Relaxed structures: NaInO2

Biaxial strain was applied to NaInO2 in the (0001) plane. Positive strain is tensile. Indices refer to the conventional cell of the ordered crystal (R-3m). The atoms and the rest of the lattice relaxed, so that the only stress is the imposed one.

NaInO2 (R-3m), relaxed in AM05 (VASP):
{"group": "R-3m", "cell": {"a": 3.25, "c": 16.49}, "sites": [["In", "3a", 0, 0, 0], ["Na", "3b", 0, 0, 0.5], ["O", "6c", 0, 0, 0.2623]]}

NaInO2 (R-3m), relaxed in LDA (SIESTA):
{"group": "R-3m", "cell": {"a": 3.221, "c": 16.07}, "sites": [["In", "3a", 0, 0, 0], ["Na", "3b", 0, 0, 0.5], ["O", "6c", 0, 0, 0.2605]]}

NaInO2 (R-3m), +1.2% biaxial strain in the (0001) plane, relaxed in PBEsol (Quantum ESPRESSO):
{"group": "R-3m", "cell": {"a": 3.278, "c": 16.272}, "sites": [["In", "3a", 0, 0, 0], ["Na", "3b", 0, 0, 0.5], ["O", "6c", 0, 0, 0.2626]]}

NaInO2 (R-3m), +1.2% biaxial strain in the (0001) plane, relaxed in AM05 (VASP):
{"group": "R-3m", "cell": {"a": 3.289, "c": 16.375}, "sites": [["In", "3a", 0, 0, 0], ["Na", "3b", 0, 0, 0.5], ["O", "6c", 0, 0, 0.2628]]}

NaInO2 (R-3m), +1.2% biaxial strain in the (0001) plane, relaxed in LDA (SIESTA):
{"group": "R-3m", "cell": {"a": 3.26, "c": 15.945}, "sites": [["In", "3a", 0, 0, 0], ["Na", "3b", 0, 0, 0.5], ["O", "6c", 0, 0, 0.261]]}

NaInO2 (R-3m), +2.4% biaxial strain in the (0001) plane, relaxed in PBEsol (Quantum ESPRESSO):
{"group": "R-3m", "cell": {"a": 3.317, "c": 16.143}, "sites": [["In", "3a", 0, 0, 0], ["Na", "3b", 0, 0, 0.5], ["O", "6c", 0, 0, 0.263]]}

NaInO2 (R-3m), +2.4% biaxial strain in the (0001) plane, relaxed in AM05 (VASP):
{"group": "R-3m", "cell": {"a": 3.328, "c": 16.26}, "sites": [["In", "3a", 0, 0, 0], ["Na", "3b", 0, 0, 0.5], ["O", "6c", 0, 0, 0.2632]]}

NaInO2 (R-3m), +2.4% biaxial strain in the (0001) plane, relaxed in LDA (SIESTA):
{"group": "R-3m", "cell": {"a": 3.298, "c": 15.815}, "sites": [["In", "3a", 0, 0, 0], ["Na", "3b", 0, 0, 0.5], ["O", "6c", 0, 0, 0.2614]]}

NaInO2 (R-3m), +3.6% biaxial strain in the (0001) plane, relaxed in PBEsol (Quantum ESPRESSO):
{"group": "R-3m", "cell": {"a": 3.355, "c": 16.022}, "sites": [["In", "3a", 0, 0, 0], ["Na", "3b", 0, 0, 0.5], ["O", "6c", 0, 0, 0.2634]]}

NaInO2 (R-3m), +3.6% biaxial strain in the (0001) plane, relaxed in AM05 (VASP):
{"group": "R-3m", "cell": {"a": 3.367, "c": 16.145}, "sites": [["In", "3a", 0, 0, 0], ["Na", "3b", 0, 0, 0.5], ["O", "6c", 0, 0, 0.2636]]}

NaInO2 (R-3m), +3.6% biaxial strain in the (0001) plane, relaxed in LDA (SIESTA):
{"group": "R-3m", "cell": {"a": 3.337, "c": 15.688}, "sites": [["In", "3a", 0, 0, 0], ["Na", "3b", 0, 0, 0.5], ["O", "6c", 0, 0, 0.2618]]}

NaInO2 (R-3m), +3.6% biaxial strain in the (0001) plane, other dimensions held, relaxed in PBEsol (Quantum ESPRESSO):
{"group": "R-3m", "cell": {"a": 3.355, "c": 16.395}, "sites": [["In", "3a", 0, 0, 0], ["Na", "3b", 0, 0, 0.5], ["O", "6c", 0, 0, 0.2644]]}

NaInO2 (R-3m), +3.6% biaxial strain in the (0001) plane, other dimensions held, relaxed in AM05 (VASP):
{"group": "R-3m", "cell": {"a": 3.367, "c": 16.49}, "sites": [["In", "3a", 0, 0, 0], ["Na", "3b", 0, 0, 0.5], ["O", "6c", 0, 0, 0.2645]]}

NaInO2 (R-3m), +3.6% biaxial strain in the (0001) plane, other dimensions held, relaxed in LDA (SIESTA):
{"group": "R-3m", "cell": {"a": 3.337, "c": 16.07}, "sites": [["In", "3a", 0, 0, 0], ["Na", "3b", 0, 0, 0.5], ["O", "6c", 0, 0, 0.2628]]}
